Relaxed structures: SrCoSeO6

Films of SrCoSeO6 with (11-20) faces were cut to different thicknesses. Each has the bulk's composition, and bare surfaces. Indices refer to the conventional cell of the ordered crystal (P312). The in-plane lattice was held at the bulk's, and all atoms relaxed.

SrCoSeO6 (P312), spin-polarized, relaxed in PBEsol:
{"group": "P312", "cell": {"a": 4.853, "c": 5.398}, "sites": [["Co", "1d", "1/3", "2/3", 0.5], ["O", "6l", 0.3855, 0.0063, 0.3084], ["Se", "1f", "2/3", "1/3", 0.5], ["Sr", "1a", 0, 0, 0]]}

The (11-20) surface of SrCoSeO6 (P312), 4.9 Å film, spin-polarized, relaxed in r2SCAN:
18
Lattice="5.44 0 0 0 8.3948 0 0 0 17.3282" pbc="T T F"
O 1.282 2.367 6.393
O 1.87 5.824 6.755
Co 2.18 1.373 7.33
O 1.16 8.205 7.338
O 3.483 0.046 7.527
Se 2.469 7.005 7.722
Sr 0.22 4.183 7.832
O 3.538 2.641 7.968
O 3.961 6.134 8.214
O 1.479 1.937 9.115
O 1.902 6.838 9.36
Sr 5.22 8.381 9.496
Se 2.971 2.807 9.606
O 1.957 4.243 9.801
O 4.28 4.007 9.99
Co 3.26 5.57 9.998
O 3.57 1.626 10.574
O 4.158 6.564 10.935

The (11-20) surface of SrCoSeO6 (P312), 4.9 Å film, spin-polarized, relaxed in PBEsol:
18
Lattice="5.3978 0 0 0 8.4062 0 0 0 17.3282" pbc="T T F"
O 1.282 2.389 6.414
O 1.816 5.828 6.73
O 1.137 8.242 7.348
Co 2.169 1.374 7.361
O 3.471 0.055 7.493
Se 2.441 7.012 7.694
Sr 0.233 4.167 7.843
O 3.514 2.628 7.978
O 3.942 6.134 8.191
O 1.456 1.93 9.137
O 1.884 6.831 9.35
Sr 5.165 8.37 9.485
Se 2.957 2.809 9.634
O 1.927 4.258 9.835
O 4.261 4.038 9.98
Co 3.229 5.577 9.967
O 3.582 1.625 10.598
O 4.116 6.592 10.914

The (11-20) surface of SrCoSeO6 (P312), 7.3 Å film, spin-polarized, relaxed in r2SCAN:
27
Lattice="5.44 0 0 0 8.3948 0 0 0 19.7548" pbc="T T F"
O 1.802 5.942 6.421
O 1.414 2.491 6.521
O 1.139 8.322 7.186
Co 2.253 1.416 7.436
Se 2.297 7.028 7.541
Sr 5.397 4.232 7.6
O 3.476 8.314 7.586
O 3.49 2.65 8.22
O 3.585 5.891 8.279
O 1.525 6.72 9.065
O 1.551 1.651 9.234
O 1.601 4.159 9.457
Sr 0 -0.001 9.877
Se 2.72 2.765 9.877
Co 2.72 5.526 9.877
O 3.839 4.159 10.297
O 3.889 1.651 10.521
O 3.915 6.72 10.69
O 1.95 2.65 11.534
O 1.855 5.891 11.476
Sr 0.043 4.232 12.155
Se 3.143 7.028 12.214
O 1.964 8.314 12.169
Co 3.187 1.416 12.319
O 4.301 8.322 12.569
O 4.026 2.491 13.234
O 3.638 5.942 13.334

The (11-20) surface of SrCoSeO6 (P312), 7.3 Å film, spin-polarized, relaxed in PBEsol:
27
Lattice="5.3978 0 0 0 8.4062 0 0 0 19.7548" pbc="T T F"
O 1.401 2.492 6.541
O 1.601 5.959 6.45
O 1.068 8.364 7.257
Co 2.212 1.396 7.476
O 3.421 8.326 7.522
Sr 5.343 4.232 7.619
Se 2.225 7.019 7.551
O 3.477 2.609 8.22
O 3.507 5.856 8.213
O 1.513 6.762 9.129
O 1.523 1.665 9.215
O 1.566 4.177 9.47
Sr 0 0.017 9.877
Se 2.699 2.807 9.877
Co 2.699 5.555 9.877
O 3.832 4.177 10.285
O 3.875 1.665 10.54
O 3.885 6.762 10.626
O 1.921 2.609 11.535
O 1.89 5.856 11.542
Sr 0.055 4.232 12.135
Se 3.173 7.019 12.204
O 1.976 8.326 12.232
Co 3.185 1.396 12.279
O 4.33 8.364 12.498
O 3.997 2.492 13.214
O 3.797 5.959 13.305

The (11-20) surface of SrCoSeO6 (P312), 9.7 Å film, spin-polarized, relaxed in r2SCAN:
36
Lattice="5.44 0 0 0 8.3948 0 0 0 22.1815" pbc="T T F"
O 1.668 5.906 6.432
O 1.364 2.525 6.568
O 1.036 8.312 7.156
Co 2.167 1.391 7.439
Se 2.198 6.991 7.53
O 3.364 8.304 7.46
Sr 5.283 4.228 7.68
O 3.504 2.486 8.307
O 3.53 5.957 8.254
O 1.433 6.738 9.065
O 1.438 1.644 9.231
O 1.609 4.162 9.335
Sr 5.067 0.033 9.385
Se 2.598 2.789 9.877
Co 2.669 5.572 9.917
O 3.785 4.189 10.264
O 3.672 1.573 10.704
O 3.639 6.95 10.706
O 1.801 2.752 11.476
O 1.768 5.771 11.478
O 1.655 8.386 11.917
Co 2.771 1.375 12.265
Se 2.842 6.987 12.304
Sr 0.373 4.23 12.796
O 3.831 8.359 12.847
O 4.002 5.841 12.951
O 4.007 2.541 13.116
O 1.91 1.76 13.928
O 1.936 6.683 13.874
Sr 0.157 0.031 14.502
Se 3.242 2.794 14.651
O 2.076 4.107 14.721
Co 3.273 5.588 14.743
O 4.404 4.115 15.026
O 4.076 6.722 15.613
O 3.772 1.709 15.749

The (11-20) surface of SrCoSeO6 (P312), 9.7 Å film, spin-polarized, relaxed in PBEsol (doubtful):
36
Lattice="5.3978 0 0 0 8.4062 0 0 0 22.1815" pbc="T T F"
O 1.468 2.482 6.506
O 1.68 5.899 6.509
O 1.092 8.33 7.22
Co 2.209 1.378 7.475
O 3.429 8.358 7.466
Se 2.279 6.992 7.581
Sr 5.326 4.174 7.715
O 3.54 2.459 8.28
O 3.645 5.978 8.274
O 1.393 1.764 9.086
O 1.568 6.817 9.165
O 1.719 4.237 9.279
Sr 5.112 0.017 9.475
Se 2.66 2.834 9.863
Co 2.764 5.613 9.935
O 3.855 4.132 10.33
O 3.558 1.485 10.654
O 3.721 6.908 10.798
O 1.677 2.705 11.383
O 1.84 5.688 11.528
O 1.543 8.336 11.851
Co 2.634 1.41 12.246
Se 2.738 7.037 12.318
Sr 0.286 4.22 12.706
O 3.679 0.034 12.903
O 3.83 2.614 13.016
O 4.005 5.967 13.095
O 1.753 1.775 13.908
O 1.858 6.662 13.902
Sr 0.071 8.378 14.466
Se 3.119 2.789 14.6
O 1.969 4.155 14.715
Co 3.189 5.581 14.706
O 4.305 4.127 14.961
O 3.717 1.696 15.673
O 3.93 6.685 15.676
